Orthorhombic NdFe6Ga6 from first principles

The starting structure is Materials Project mp-1220971.

VASP relaxed the atoms and the lattice in PBE, with PBE PAW potentials (Fe_pv, Ga_d, Nd_3), a 520 eV cutoff, Gaussian smearing of 0.1 eV and 6×6×6 k-points along the computed cell's own vectors. The spins are collinear and spin–orbit coupling is left out, so no moment has an orbital part. An atom's moment is the part within a sphere round it, so the atoms' moments needn't add up to the cell's. In a test, such moments on V to Ni lay typically 0.2 to 0.4 μB from measured ordered moments. In a test, a search of spin orders like the one below ended with antiparallel spins for three in four known antiferromagnets, and with parallel ones for seven in eight ferromagnets.

Computing times, on virtual CPUs of a shared Intel Xeon server
Method | k-points | Work | Runs | Total CPU time
PBE (VASP) | 6×6×6 | 1 cell of 13 atoms, relaxed | 6 | 4.6 h
A total includes any relaxation, mostly from another method's geometry, and further runs for band edges, spin states, other properties or references, whose cells and meshes can differ.

The 4f electrons of Nd are frozen in the core, as in Nd³⁺, so no computed moment includes theirs. By Hund's rules the free ion has 3.27 μB, from spin and orbit together, and a crystal's field can lower that. The PBE formation energy is against the pure elements, each relaxed by the same method, and has no fitted corrections. In a test on known compounds, such values lay typically 0.05 eV per atom from measured enthalpies, and over 0.18 in one case of ten. It doesn't show whether the crystal is stable against other compounds.

The crystal is orthorhombic, Immm (No. 71), with a = 5.050 Å, b = 8.594 Å, c = 8.711 Å. These and the sites are of the conventional cell, and the computed one has 13 atoms.

Element | Site | Position | Spin moment in PBE, without the 4f electrons of Nd (μB)
Fe | 8k | 1/4, 1/4, 1/4 | 1.97
Fe | 4h | 1/2, 0.2442, 0 | 2.03
Ga | 4g | 0, 0.3355, 0 | −0.05
Ga | 4i | 0, 0, 0.3464 | −0.06
Ga | 4j | 1/2, 0, 0.1896 | −0.07
Nd | 2a | 0, 0, 0 | −0.12

Net spin moment of the 13-atom cell, without the 4f electrons of Nd: PBE gives 11.22 μB
Formation energy: PBE gives −0.282 eV/atom
Volume: PBE gives 14.54 Å³ per atom

In PBE the state given has parallel spins, and no gap or one of under 0.1 eV. Its spins started with sizes of 3 μB on Fe. The crystal was first relaxed from a start with parallel spins, and two other patterns of signs were then tried at that geometry. The first state is the one given. The nearest other had antiparallel spins that cancel, and lay 22 meV per atom of Fe above it. An order that wasn't tried may lie lower. The relaxation kept the symmetry of the atoms and their starting spins. Any distortions of under 0.02 Å were then averaged out.